Relaxed structures: InGa3P4

In InGa3P4, every P atom was replaced by N, As or Sb. Each began in the structure of InGa3P4, and the atoms and the lattice relaxed within its symmetry.

InGa3N4 (R3m), relaxed in PBE (VASP):
{"group": "R3m", "cell": {"a": 3.302, "c": 32.571}, "sites": [["Ga", "3a", 0, 0, 0.2497], ["Ga", "3a", 0, 0, 0.5032], ["Ga", "3a", 0, 0, 0.9963], ["In", "3a", 0, 0, 0.7496], ["N", "3a", 0, 0, 0.1894], ["N", "3a", 0, 0, 0.4436], ["N", "3a", 0, 0, 0.6823], ["N", "3a", 0, 0, 0.9359]]}

InGa3As4 (R3m), relaxed in PBE (VASP):
{"group": "R3m", "cell": {"a": 4.145, "c": 40.697}, "sites": [["As", "3a", 0, 0, 0.1887], ["As", "3a", 0, 0, 0.4414], ["As", "3a", 0, 0, 0.684], ["As", "3a", 0, 0, 0.9363], ["Ga", "3a", 0, 0, 0.25], ["Ga", "3a", 0, 0, 0.5024], ["Ga", "3a", 0, 0, 0.9976], ["In", "3a", 0, 0, 0.7496]]}

InGa3Sb4 (R3m), relaxed in PBE (VASP):
{"group": "R3m", "cell": {"a": 4.475, "c": 43.814}, "sites": [["Ga", "3a", 0, 0, 0.0021], ["Ga", "3a", 0, 0, 0.4977], ["Ga", "3a", 0, 0, 0.7499], ["In", "3a", 0, 0, 0.2504], ["Sb", "3a", 0, 0, 0.0636], ["Sb", "3a", 0, 0, 0.3157], ["Sb", "3a", 0, 0, 0.5591], ["Sb", "3a", 0, 0, 0.8115]]}

InGa3As4 (R3m), held on the lattice of InGa3P4, relaxed in PBE (VASP):
{"group": "R3m", "cell": {"a": 3.972, "c": 39.045}, "sites": [["As", "3a", 0, 0, 0.1888], ["As", "3a", 0, 0, 0.4419], ["As", "3a", 0, 0, 0.6836], ["As", "3a", 0, 0, 0.9362], ["Ga", "3a", 0, 0, 0.2501], ["Ga", "3a", 0, 0, 0.5028], ["Ga", "3a", 0, 0, 0.9975], ["In", "3a", 0, 0, 0.749]]}
